Relaxed structures: HfZrTiSe6

Sheets with different numbers of (0001) layers were taken from layered HfZrTiSe6, stacked as in the bulk. Each sheet stands free in vacuum, and its atoms and in-plane lattice relaxed.

A sheet of HfZrTiSe6 (R3), 1 layer, relaxed in PBE+D3(BJ) (VASP):
9
Lattice="6.3441 0 0 -3.1721 5.4942 0 0 0 16.1589" pbc="T T F"
Se -1.01 1.884 6.5
Se 2.045 3.678 6.5
Se -1.035 5.426 6.5
Hf 0 0 8.079
Zr 3.172 1.831 8.079
Ti 0 3.663 8.079
Se 1.01 1.884 9.659
Se -2.045 3.678 9.659
Se 1.035 5.426 9.659

A sheet of HfZrTiSe6 (R3), 2 layers, relaxed in PBE+D3(BJ) (VASP):
18
Lattice="6.3324 0 0 -3.1662 5.4841 0 0 0 22.1461" pbc="T T F"
Se -1.003 1.888 6.484
Se 2.032 3.672 6.484
Se -1.03 5.408 6.484
Zr 3.166 1.828 8.049
Hf 0 0 8.05
Ti 0 3.656 8.106
Se 1.013 1.874 9.645
Se -2.05 3.67 9.645
Se 1.037 5.425 9.645
Se 2.05 0.016 12.501
Se 5.293 1.768 12.501
Se 2.155 3.7 12.501
Ti 0 0 14.04
Hf 3.166 1.828 14.099
Zr 0 3.656 14.094
Se 4.3 0.014 15.662
Se 1.028 1.753 15.662
Se 4.17 3.717 15.662
